Computed properties of TaTiMo (I4mm)

This crystal was built from TaWMo (I4mm; itself made from Mo by substitution) by replacing W by Ti.

We optimised the atoms and lattice with plane-wave PBEsol, keeping the symmetry. For comparison we relaxed it with the machine-learned potential SevenNet-0.

Computing times, on virtual CPUs of a shared Intel Xeon (Granite Rapids) server
Method | k-points | One run
PBEsol | 12×12×12 | 60 s on 1 CPU
r2SCAN | 12×12×12 | 56 s on 1 CPU
SevenNet-0 | n/a | under 1 s on 1 CPU
One run is the wall time to compute the 3-atom cell from scratch, at fixed geometry with those k-points, plus any analysis of its bands, orbitals and charges, which differs between methods.

The plasma energy is the unscreened one, from the bands' slopes on the Fermi surface, which was sampled on a fine grid of its own, and not on the k-mesh. It is not the plasmon's energy, which is shifted by transitions between bands. Among metals that have been measured, Drude fits to optical data mostly come within 10% of such values for simple and noble metals. They are up to about 40% lower for transition metals and their compounds, and lower still for strongly correlated ones. The mean over directions is a root mean square, and can be far from the value in any one direction: here the values in the basal plane and along c differ by a factor of up to 1.6. Spin-orbit coupling can matter with Ta: in tests on metals with 5d elements, it lowered the plasma energy by 5% typically and 17% at most. The product ρλ of resistivity and mean free path follows from the Fermi surface alone, which was sampled on a fine grid of its own, and not on the k-mesh. It assumes one mean free path λ for all electrons, and gives neither ρ nor λ by itself. The smaller it is, the less resistivity a thin film's or wire's surfaces add. As a guide to real films it is rough: among metals that have been measured, fits to resistivity against thickness match it for some, and are larger for most, at times tenfold. The mean over directions is a harmonic one, and can be far from the value in any one direction: here the values in the basal plane and along c differ by a factor of up to 2.2. Spin-orbit coupling can matter with Ta: in tests on W and Pt, it raised ρλ by 10 to 25%.

The crystal is tetragonal (I4mm). Its primitive cell in extended XYZ format, in Å:
3
Lattice="0 -3.1967 0 -3.1967 0 0 1.5984 -1.5984 -4.782" pbc="T T T"
Mo 0 -3.197 -0.009
Ta -1.598 -1.598 -1.497
Ti 0 -3.197 -3.277

Formation energy (eV/atom): PBEsol gives −0.079, SevenNet-0 gives −0.268
Volume per atom (Å³): PBEsol gives 16.29, SevenNet-0 gives 16.75
Drude plasma energy (mean over directions), in eV: PBEsol gives 5.53
Resistivity times mean free path, ρλ (mean over directions), in 10⁻¹⁶ Ω m²: PBEsol gives 6.28

It has no band gap in PBEsol, and the states at the Fermi level are mainly Ti d, Mo d and Ta d.

At 0 K, PBEsol finds an imaginary vibration in a supercell of 81 atoms, which may only come from too few k-points.